Relaxed structures: Pb5SSe2Te2

Biaxial strain was applied to Pb5SSe2Te2 in the (0001) plane. Positive strain is tensile. The atoms and the rest of the lattice relaxed, so that the only stress is the imposed one.

Pb5SSe2Te2 (R3m), -1.2% biaxial strain in the (0001) plane, relaxed in PBEsol (VASP):
{"group": "R3m", "cell": {"a": 4.33, "c": 54.323}, "sites": [["Pb", "3a", 0, 0, 0.0008], ["Pb", "3a", 0, 0, 0.202], ["Pb", "3a", 0, 0, 0.3983], ["Pb", "3a", 0, 0, 0.5946], ["Pb", "3a", 0, 0, 0.8044], ["S", "3a", 0, 0, 0.8984], ["Se", "3a", 0, 0, 0.503], ["Se", "3a", 0, 0, 0.6995], ["Te", "3a", 0, 0, 0.1012], ["Te", "3a", 0, 0, 0.2978]]}

Pb5SSe2Te2 (R3m), +1.2% biaxial strain in the (0001) plane, relaxed in PBEsol (VASP):
{"group": "R3m", "cell": {"a": 4.435, "c": 52.901}, "sites": [["Pb", "3a", 0, 0, 0.1954], ["Pb", "3a", 0, 0, 0.4056], ["Pb", "3a", 0, 0, 0.6018], ["Pb", "3a", 0, 0, 0.7979], ["Pb", "3a", 0, 0, 0.9991], ["S", "3a", 0, 0, 0.1016], ["Se", "3a", 0, 0, 0.3005], ["Se", "3a", 0, 0, 0.4969], ["Te", "3a", 0, 0, 0.7023], ["Te", "3a", 0, 0, 0.8988]]}

Pb5SSe2Te2 (R3m), +2.4% biaxial strain in the (0001) plane, relaxed in PBEsol (VASP):
{"group": "R3m", "cell": {"a": 4.487, "c": 52.182}, "sites": [["Pb", "3a", 0, 0, 0.1954], ["Pb", "3a", 0, 0, 0.4057], ["Pb", "3a", 0, 0, 0.6019], ["Pb", "3a", 0, 0, 0.7978], ["Pb", "3a", 0, 0, 0.9991], ["S", "3a", 0, 0, 0.1017], ["Se", "3a", 0, 0, 0.3005], ["Se", "3a", 0, 0, 0.4969], ["Te", "3a", 0, 0, 0.7024], ["Te", "3a", 0, 0, 0.8987]]}

Pb5SSe2Te2 (R3m), +2.4% biaxial strain in the (0001) plane, other dimensions held, relaxed in PBEsol (VASP):
{"group": "R3m", "cell": {"a": 4.487, "c": 53.612}, "sites": [["Pb", "3a", 0, 0, 0.1955], ["Pb", "3a", 0, 0, 0.4054], ["Pb", "3a", 0, 0, 0.6018], ["Pb", "3a", 0, 0, 0.7979], ["Pb", "3a", 0, 0, 0.9991], ["S", "3a", 0, 0, 0.1016], ["Se", "3a", 0, 0, 0.3005], ["Se", "3a", 0, 0, 0.497], ["Te", "3a", 0, 0, 0.7023], ["Te", "3a", 0, 0, 0.8988]]}
